Crystal record: BaTlSb (P63mc)

The starting structure is a calculated one from the Open Quantum Materials Database.

How was it computed?
Structure relaxed by HSE06 in our DFT code. Also run on that structure: r2SCAN+SOC (our DFT code) and the hybrid HISS+SOC (our DFT code). Relaxed separately: r2SCAN (our DFT code).

Computing times, on virtual CPUs of a shared AMD EPYC server
Method | k-points | One run
HSE06 (our DFT code) | 6×6×2 | 89 s on 2 CPUs
HSE06 (VASP) | 5×5×2 | not given
r2SCAN (our DFT code) | 6×6×2 | 39 s on 1 CPU
r2SCAN+SOC (our DFT code) | 6×6×2 | 75 s on 1 CPU
HISS+SOC (our DFT code) | 3×3×1 | 90 s on 2 CPUs
One run is the wall time to compute the 6-atom cell from scratch, at fixed geometry with those k-points, plus any analysis of its bands, orbitals and charges, which differs between methods. Semilocal runs correct the energies, forces and stresses of HSE06 (VASP) for a coarse k-mesh, and a single run's time leaves them out.

HISS is a doubly range-separated hybrid on PBE, with exact exchange only at middle range.

Where are the atoms?
The crystal is hexagonal (P63mc). Its primitive cell in POSCAR format:
BaTlSb
1.0
4.9104 0 0
-2.4552 4.2525 0
0 0 11.1874
Sb Ba Tl
2 2 2
Direct
0.3333 0.6667 0.3279
0.6667 0.3333 0.8279
0.3333 0.6667 0.001
0.6667 0.3333 0.501
0 0 0.2078
0 0 0.7078

What does the calculation predict?
Property | Method and value
Band gap (eV) | HSE06 gives 1.14, r2SCAN gives 1.04, r2SCAN+SOC gives 0.79, HISS+SOC gives 0.89
Formation energy (eV/atom) | HSE06 gives −0.785, r2SCAN gives −0.837
Volume per atom (Å³) | HSE06 gives 38.93, r2SCAN gives 39.06
Harmonic-mean electron mass (m_e) | r2SCAN gives 0.287
Harmonic-mean hole mass (m_e) | r2SCAN gives 0.47, r2SCAN+SOC gives 0.34

In HSE06 the gap is indirect.

What is known of its stability?
At 0 K, PBEsol in our DFT code finds no imaginary vibration at the zone centre.